Relaxed structures: MgZn6Se5Te2

One point defect at a time was put into MgZn6Se5Te2: Zn vacancy (site 2 of 6); Se vacancy (site 3 of 5); Te vacancy (next to 4 Zn). The perfect cell has 42 atoms. Its lattice was held, and the atoms relaxed.

A neutral Zn vacancy (site 2 of 6) in MgZn6Se5Te2 (R3m), 42-atom cell, spin-polarized, relaxed in r2SCAN:
41
Lattice="-6.1806 -3.5684 0 0 -7.1368 0 0 -2.3789 23.714" pbc="T T T"
Zn -6.176 -10.703 0.32
Zn -4.12 -7.143 0.32
Zn -2.065 -3.566 0.32
Se -4.12 -7.138 2.768
Se 0 -7.137 2.768
Se -2.06 -3.568 2.768
Zn -4.12 -9.517 3.538
Zn -6.18 -5.947 3.537
Zn -2.061 -5.947 3.537
Se -4.12 -9.517 5.989
Se -6.18 -5.947 5.989
Se -2.061 -5.947 5.989
Zn -2.06 -8.326 6.758
Zn -4.12 -4.758 6.765
Zn 0 -4.758 6.758
Se -2.06 -8.326 9.208
Se -4.12 -4.758 9.218
Se 0 -4.758 9.208
Zn -4.12 -7.141 9.982
Zn -0.004 -7.134 9.982
Zn -2.056 -3.566 9.982
Se -4.12 -7.143 12.432
Se -0.005 -7.134 12.432
Se -2.055 -3.565 12.432
Zn -4.12 -9.512 13.224
Zn -2.057 -5.949 13.225
Zn -0.003 -2.38 13.225
Te -4.12 -9.747 15.855
Te -5.979 -5.831 15.855
Te -2.262 -5.831 15.855
Zn -2.06 -8.326 16.692
Zn -0.001 -4.758 16.692
Te -4.12 -4.757 19.233
Te -2.06 -8.326 19.39
Te 0 -4.758 19.39
Mg -6.097 -10.753 20.676
Mg -4.12 -7.04 20.676
Mg -2.144 -3.617 20.676
Se -4.12 -7.141 23.246
Se -0.003 -7.135 23.246
Se -2.057 -3.567 23.246

A neutral Zn vacancy (site 2 of 6) in MgZn6Se5Te2 (R3m), 42-atom cell, spin-polarized, relaxed in PBEsol:
41
Lattice="-6.14 -3.545 0 0 -7.0899 0 0 -2.3633 23.5888" pbc="T T T"
Zn -6.136 -10.632 0.318
Zn -4.093 -7.096 0.318
Zn -2.051 -3.542 0.318
Se -4.093 -7.09 2.756
Se -0.001 -7.09 2.756
Se -2.046 -3.545 2.756
Zn -4.093 -9.455 3.523
Zn -6.139 -5.908 3.524
Zn -2.048 -5.908 3.524
Se -4.093 -9.455 5.964
Se -6.139 -5.908 5.965
Se -2.048 -5.908 5.965
Zn -2.047 -8.272 6.73
Zn -4.093 -4.727 6.74
Zn 0 -4.727 6.73
Se -2.047 -8.271 9.169
Se -4.093 -4.726 9.183
Se 0 -4.726 9.169
Zn -4.093 -7.096 9.943
Zn -0.005 -7.087 9.942
Zn -2.041 -3.542 9.942
Se -4.093 -7.1 12.382
Se -0.009 -7.085 12.382
Se -2.038 -3.54 12.382
Zn -4.093 -9.455 13.172
Zn -6.138 -5.907 13.172
Zn -2.049 -5.907 13.172
Te -4.093 -9.731 15.785
Te -5.899 -5.769 15.786
Te -2.288 -5.769 15.786
Zn -2.046 -8.272 16.566
Zn 0 -4.727 16.566
Te -4.093 -4.727 19.034
Te -2.047 -8.271 19.252
Te 0 -4.726 19.252
Mg -6.04 -10.693 20.553
Mg -4.093 -6.974 20.553
Mg -2.147 -3.603 20.553
Se -4.093 -7.092 23.125
Se -0.002 -7.089 23.124
Se -2.045 -3.544 23.124

A neutral Se vacancy (site 3 of 5) in MgZn6Se5Te2 (R3m), 42-atom cell, relaxed in r2SCAN:
41
Lattice="-6.1806 -3.5684 0 0 -7.1368 0 0 -2.3789 23.714" pbc="T T T"
Zn -4.107 -7.038 0.38
Zn 0 -7.035 0.372
Zn -2.073 -3.469 0.38
Se -4.089 -6.987 2.846
Se 0 -7.008 2.836
Se -2.091 -3.419 2.846
Zn 0 -2.271 3.589
Zn -4.167 -9.345 3.67
Zn -2.013 -5.776 3.67
Se 0 -2.224 6.041
Se -4.199 -9.288 6.15
Se -1.982 -5.72 6.15
Zn -2.045 -8.15 6.753
Zn -4.136 -4.581 6.753
Zn 0 -4.436 7.321
Se -2.15 -8.424 9.186
Se -4.031 -4.856 9.186
Zn -4.649 -7.256 9.671
Zn -1.532 -3.688 9.671
Zn 0 -7.786 10.067
Se -4.195 -7.304 12.19
Se -1.985 -3.736 12.19
Se 0 -7.292 12.404
Zn -4.054 -9.655 13.017
Zn -2.126 -6.087 13.017
Zn 0 -2.589 13.169
Te -4.1 -9.62 15.695
Te -2.081 -6.052 15.695
Te 0 -2.48 15.792
Zn 0 -4.887 16.734
Zn -2.077 -8.41 16.776
Zn -4.104 -4.841 16.776
Te -2.059 -8.336 19.408
Te -4.121 -4.768 19.408
Te 0 -4.784 19.375
Mg -4.132 -7.15 20.666
Mg 0 -7.137 20.685
Mg -2.049 -3.581 20.666
Se -2.056 -10.615 23.264
Se -4.125 -7.047 23.264
Se 0 -7.038 23.284

A neutral Se vacancy (site 3 of 5) in MgZn6Se5Te2 (R3m), 42-atom cell, relaxed in PBEsol:
41
Lattice="-6.14 -3.545 0 0 -7.0899 0 0 -2.3633 23.5888" pbc="T T T"
Zn -4.08 -6.983 0.392
Zn 0 -6.982 0.385
Zn -2.061 -3.438 0.392
Se 0 -6.957 2.837
Se -4.06 -6.933 2.848
Se -2.08 -3.388 2.848
Zn 0 -2.25 3.583
Zn -4.141 -9.276 3.666
Zn -1.999 -5.731 3.666
Se 0 -2.203 6.024
Se -4.176 -9.212 6.134
Se -1.964 -5.667 6.134
Zn -2.031 -8.084 6.73
Zn -4.109 -4.539 6.73
Zn 0 -4.401 7.292
Se -2.154 -8.381 9.145
Se -3.986 -4.836 9.145
Zn -4.638 -7.22 9.602
Zn -1.502 -3.676 9.602
Zn 0 -7.756 10.015
Se -4.17 -7.266 12.106
Se -1.97 -3.721 12.106
Se 0 -7.253 12.344
Zn -4.021 -9.6 12.931
Zn -2.119 -6.055 12.931
Zn 0 -2.58 13.087
Te -4.07 -9.564 15.59
Te -2.07 -6.019 15.59
Te 0 -2.47 15.694
Zn 0 -4.865 16.621
Zn -2.063 -8.36 16.672
Zn -4.077 -4.815 16.672
Te 0 -4.755 19.241
Te -2.044 -8.281 19.282
Te -4.096 -4.736 19.282
Mg -4.107 -7.105 20.56
Mg 0 -7.087 20.584
Mg -2.033 -3.56 20.56
Se -2.042 -10.536 23.159
Se -4.098 -6.991 23.159
Se 0 -6.982 23.184

A neutral Te vacancy (next to 4 Zn) in MgZn6Se5Te2 (R3m), 42-atom cell, relaxed in r2SCAN:
41
Lattice="-6.1806 -3.5684 0 0 -7.1368 0 0 -2.3789 23.714" pbc="T T T"
Zn -4.121 -7.136 0.288
Zn 0 -7.136 0.288
Zn -2.06 -3.568 0.275
Se -2.06 -3.568 2.75
Se -4.121 -7.136 2.758
Se 0 -7.136 2.758
Zn -4.119 -9.516 3.519
Zn -2.06 -5.945 3.517
Zn -0.001 -2.379 3.519
Se -4.12 -9.516 5.995
Se -2.06 -5.947 5.993
Se -0.001 -2.379 5.995
Zn -2.06 -8.325 6.758
Zn -4.12 -4.758 6.758
Zn 0 -4.758 6.758
Se -2.06 -8.318 9.235
Se -4.114 -4.761 9.234
Se -0.007 -4.761 9.234
Zn -6.163 -10.715 10.004
Zn -4.138 -7.146 10.004
Zn -2.06 -3.548 10.004
Se -6.163 -10.715 12.484
Se -4.138 -7.146 12.484
Se -2.06 -3.547 12.484
Zn -2.06 -5.947 12.773
Zn -4.12 -9.515 13.407
Zn 0 -2.378 13.407
Te -4.123 -9.517 15.984
Te -6.178 -5.948 15.984
Zn -2.06 -7.661 16.73
Zn -3.523 -5.098 16.729
Zn -0.598 -5.098 16.729
Te -2.06 -8.313 19.356
Te -4.109 -4.764 19.352
Te -0.011 -4.764 19.352
Mg -4.114 -7.131 20.616
Mg -0.007 -7.131 20.616
Mg -2.06 -3.579 20.616
Se -6.176 -10.708 23.217
Se -4.125 -7.139 23.217
Se -2.06 -3.562 23.218

A neutral Te vacancy (next to 4 Zn) in MgZn6Se5Te2 (R3m), 42-atom cell, relaxed in PBEsol:
41
Lattice="-6.14 -3.545 0 0 -7.0899 0 0 -2.3633 23.5888" pbc="T T T"
Zn -4.093 -7.09 0.29
Zn 0 -7.09 0.29
Zn -2.047 -3.545 0.277
Se -4.093 -7.09 2.748
Se 0 -7.09 2.748
Se -2.047 -3.544 2.739
Zn -4.092 -9.454 3.507
Zn -2.047 -5.906 3.506
Zn -0.001 -2.364 3.507
Se -4.093 -9.453 5.97
Se -2.047 -5.908 5.969
Se -0.001 -2.363 5.97
Zn -2.047 -8.271 6.732
Zn -4.093 -4.727 6.732
Zn 0 -4.727 6.732
Se -2.047 -8.264 9.194
Se -4.088 -4.73 9.194
Se -0.006 -4.73 9.194
Zn -6.126 -10.642 9.963
Zn -4.107 -7.097 9.963
Zn -2.047 -3.529 9.962
Se -6.117 -10.648 12.43
Se -4.117 -7.103 12.43
Se -2.047 -3.517 12.429
Zn -2.047 -5.908 12.731
Zn -4.093 -9.453 13.342
Zn 0 -2.363 13.342
Te -4.095 -9.455 15.912
Te -6.139 -5.91 15.912
Zn -2.047 -7.591 16.609
Zn -3.489 -5.074 16.607
Zn -0.604 -5.074 16.607
Te -2.047 -8.264 19.208
Te -4.088 -4.729 19.204
Te -0.005 -4.729 19.204
Mg -4.079 -7.079 20.499
Mg -0.015 -7.079 20.499
Mg -2.047 -3.564 20.499
Se -6.135 -10.638 23.099
Se -4.098 -7.093 23.099
Se -2.047 -3.539 23.099
